Relaxed structures: Cu2GeSe3

Films of Cu2GeSe3 were cut with (010) or (100) faces. Each has the bulk's composition, and bare surfaces. Indices refer to the conventional cell of the ordered crystal (Imm2). The in-plane lattice was held at the bulk's, and all atoms relaxed.

The (100) surface of Cu2GeSe3 (Imm2), 10.1 Å film, relaxed in PBE:
30
Lattice="5.5898 0 0 0 11.8667 0 0 0 21.0904" pbc="T T F"
Se 2.782 2.025 6.211
Se 2.782 9.842 6.211
Se 2.795 5.933 6.556
Cu 1.713 3.897 7.154
Cu 1.713 7.97 7.154
Ge 2.151 0 7.267
Cu 3.805 1.931 8.388
Cu 3.805 9.936 8.388
Se 5.561 0 8.5
Ge 4.157 5.933 8.501
Se 5.417 3.845 8.566
Se 5.417 8.021 8.566
Ge 1.336 0 10.545
Se 2.725 1.979 10.545
Cu 1.232 3.929 10.545
Se 2.646 5.933 10.545
Cu 1.232 7.937 10.545
Se 2.725 9.888 10.545
Se 5.417 3.845 12.524
Se 5.417 8.021 12.524
Se 5.561 0 12.59
Ge 4.157 5.933 12.59
Cu 3.805 1.931 12.703
Cu 3.805 9.936 12.703
Ge 2.151 0 13.823
Cu 1.713 3.897 13.937
Cu 1.713 7.97 13.937
Se 2.795 5.933 14.535
Se 2.782 2.025 14.879
Se 2.782 9.842 14.879
